Relaxed structures: Hf2TiSiO8

One point defect at a time was put into Hf2TiSiO8: O vacancy (site 2 of 4); O vacancy (site 3 of 4). The perfect cell has 24 atoms. Its lattice was held, and the atoms relaxed.

A neutral O vacancy (site 2 of 4) in Hf2TiSiO8 (Cmm2), 24-atom cell, relaxed in r2SCAN (VASP):
23
Lattice="4.5649 4.6012 0 -4.6363 4.5997 0 0.0357 -4.6005 6.0582" pbc="T T T"
Si 2.287 2.296 0.012
O -1.035 5.566 0.033
Si 2.081 7.06 0.005
O 0.963 3.582 0.072
O 3.155 3.222 1.241
O 1.434 5.98 1.227
O -1.44 3.088 1.341
O 1.412 1.464 1.394
Ti -0.059 4.529 1.44
Ti 0.042 0.125 1.463
O -0.879 5.515 2.927
O 0.769 -1.043 2.974
O -0.963 0.758 3.016
Hf -2.426 2.174 2.998
Hf 2.454 2.482 2.975
O 0.867 3.777 3.023
Hf 0.095 0.004 4.618
Hf -0.153 4.637 4.635
O 1.561 1.424 4.712
O -1.533 3.143 4.68
O -1.362 -1.53 4.82
O -3.216 1.446 4.792
O -3.612 -0.959 6.049

A neutral O vacancy (site 2 of 4) in Hf2TiSiO8 (Cmm2), 24-atom cell, relaxed in PBEsol (VASP):
23
Lattice="4.5632 4.5995 0 -4.636 4.5994 0 0.0364 -4.5994 6.0461" pbc="T T T"
Si 2.284 2.298 0.009
Si -2.477 2.461 0.007
O -3.648 3.656 0.004
O -1.045 5.572 0.024
O 0.967 3.574 0.062
O 3.163 3.239 1.218
O 1.421 5.969 1.21
O 1.412 1.466 1.419
O -1.445 3.083 1.361
Ti -0.065 4.52 1.433
Ti 0.076 0.123 1.503
O -0.867 5.527 2.924
O 0.721 -1.077 2.954
O -0.991 0.724 3.004
Hf -2.455 2.14 2.988
Hf 2.506 2.522 2.973
O 0.88 3.788 3.022
Hf 0.103 0.025 4.624
O -1.54 3.137 4.64
Hf -0.145 4.61 4.606
O 1.563 1.445 4.68
O -1.35 -1.512 4.825
O -3.235 1.44 4.79

A neutral O vacancy (site 3 of 4) in Hf2TiSiO8 (Cmm2), 24-atom cell, spin-polarized, relaxed in r2SCAN (VASP) (doubtful: the result may have an error that comes from the set-up or the analysis):
23
Lattice="4.5649 4.6012 0 -4.6363 4.5997 0 0.0357 -4.6005 6.0582" pbc="T T T"
O 1.147 3.6 0.013
O -1.046 5.775 0.013
Si 2.203 2.22 0.226
O -1.36 3.266 1.017
O 1.285 1.295 1.247
Ti -0.157 -0.158 1.463
Ti 0.133 4.77 1.457
O 1.515 6.163 1.475
O 3.028 3.052 1.552
Hf -1.894 2.728 2.828
O 1.036 -0.755 3.063
O -0.763 1.03 3.063
Hf 1.936 1.952 3.069
O 0.503 3.476 3.09
O -1.165 5.13 3.09
O -1.546 -1.558 4.536
O -2.882 1.732 4.627
Hf 0.275 4.914 4.639
Hf -0.112 -0.113 4.673
O 1.346 1.357 4.881
O 3.558 0.938 5.969
Si 2.264 2.283 6.002
O 0.91 3.566 5.969
